Relaxed structures: SnSi3C4

In strained SnSi3C4, one C atom in 16 (site 1 of 4) was replaced by B, N or As. All runs used one cell of 32 atoms, in which the atoms and the lattice normal to the strained plane relaxed.

SnSi3C4 (P3m1), under -1.5% of biaxial strain in the (0001) plane (on the ordered crystal's own axes), relaxed in PBEsol:
{"group": "P3m1", "cell": {"a": 3.147, "c": 10.587}, "sites": [["C", "1a", 0, 0, 0.0202], ["C", "1a", 0, 0, 0.492], ["C", "1b", "1/3", "2/3", 0.7248], ["C", "1c", "2/3", "1/3", 0.2557], ["Si", "1a", 0, 0, 0.3141], ["Si", "1b", "1/3", "2/3", 0.5505], ["Si", "1c", "2/3", "1/3", 0.0769], ["Sn", "1a", 0, 0, 0.8138]]}

B substituting for C (site 1 of 4) in SnSi3C4 (P3m1), under -1.5% of biaxial strain in the (0001) plane (on the ordered crystal's own axes), 1 in 16, relaxed in PBEsol:
{"group": "P3m1", "cell": {"a": 6.295, "c": 10.68}, "sites": [["B", "1a", 0, 0, 0.7447], ["C", "1b", "1/3", "2/3", 0.2756], ["C", "1c", "2/3", "1/3", 0.5091], ["C", "1c", "2/3", "1/3", 0.9788], ["C", "3d", 0.001, 0.5005, 0.7444], ["C", "3d", 0.1675, 0.335, 0.9826], ["C", "3d", 0.1682, 0.3364, 0.506], ["C", "3d", 0.3342, 0.1671, 0.2761], ["Si", "1a", 0, 0, 0.9255], ["Si", "1b", "1/3", "2/3", 0.4483], ["Si", "1c", "2/3", "1/3", 0.6875], ["Si", "3d", 0.0015, 0.5007, 0.9223], ["Si", "3d", 0.1685, 0.337, 0.6843], ["Si", "3d", 0.3333, "1/6", 0.4509], ["Sn", "1c", "2/3", "1/3", 0.1834], ["Sn", "3d", 0.167, 0.334, 0.185]]}

N substituting for C (site 1 of 4) in SnSi3C4 (P3m1), under -1.5% of biaxial strain in the (0001) plane (on the ordered crystal's own axes), 1 in 16, relaxed in PBEsol:
{"group": "P3m1", "cell": {"a": 6.295, "c": 10.551}, "sites": [["C", "1b", "1/3", "2/3", 0.2764], ["C", "1c", "2/3", "1/3", 0.5076], ["C", "1c", "2/3", "1/3", 0.9799], ["C", "3d", 0.1654, 0.3308, 0.5091], ["C", "3d", 0.1661, 0.3322, 0.977], ["C", "3d", 0.3328, 0.1664, 0.2754], ["C", "3d", 0.5009, 0.0018, 0.7447], ["N", "1a", 0, 0, 0.745], ["Si", "1a", 0, 0, 0.9233], ["Si", "1b", "1/3", "2/3", 0.4521], ["Si", "1c", "2/3", "1/3", 0.685], ["Si", "3d", 0.1704, 0.3408, 0.6852], ["Si", "3d", 0.3334, 0.1667, 0.4496], ["Si", "3d", 0.5009, 0.0019, 0.9236], ["Sn", "1c", "2/3", "1/3", 0.187], ["Sn", "3d", 0.1667, 0.3333, 0.186]]}

As substituting for C (site 1 of 4) in SnSi3C4 (P3m1), under -1.5% of biaxial strain in the (0001) plane (on the ordered crystal's own axes), 1 in 16, relaxed in PBEsol:
{"group": "P3m1", "cell": {"a": 6.295, "c": 10.793}, "sites": [["As", "1a", 0, 0, 0.7421], ["C", "1b", "1/3", "2/3", 0.2739], ["C", "1c", "2/3", "1/3", 0.5097], ["C", "1c", "2/3", "1/3", 0.9792], ["C", "3d", 0.1686, 0.3372, 0.5016], ["C", "3d", 0.1689, 0.3378, 0.9861], ["C", "3d", 0.3359, 0.1679, 0.2767], ["C", "3d", 0.5016, 0.0031, 0.7466], ["Si", "1a", 0, 0, 0.949], ["Si", "1b", "1/3", "2/3", 0.4426], ["Si", "1c", "2/3", "1/3", 0.6861], ["Si", "3d", 0.0005, 0.5002, 0.9245], ["Si", "3d", 0.1918, 0.3835, 0.6735], ["Si", "3d", 0.3344, 0.1672, 0.4482], ["Sn", "1c", "2/3", "1/3", 0.1852], ["Sn", "3d", 0.1668, 0.3335, 0.1896]]}
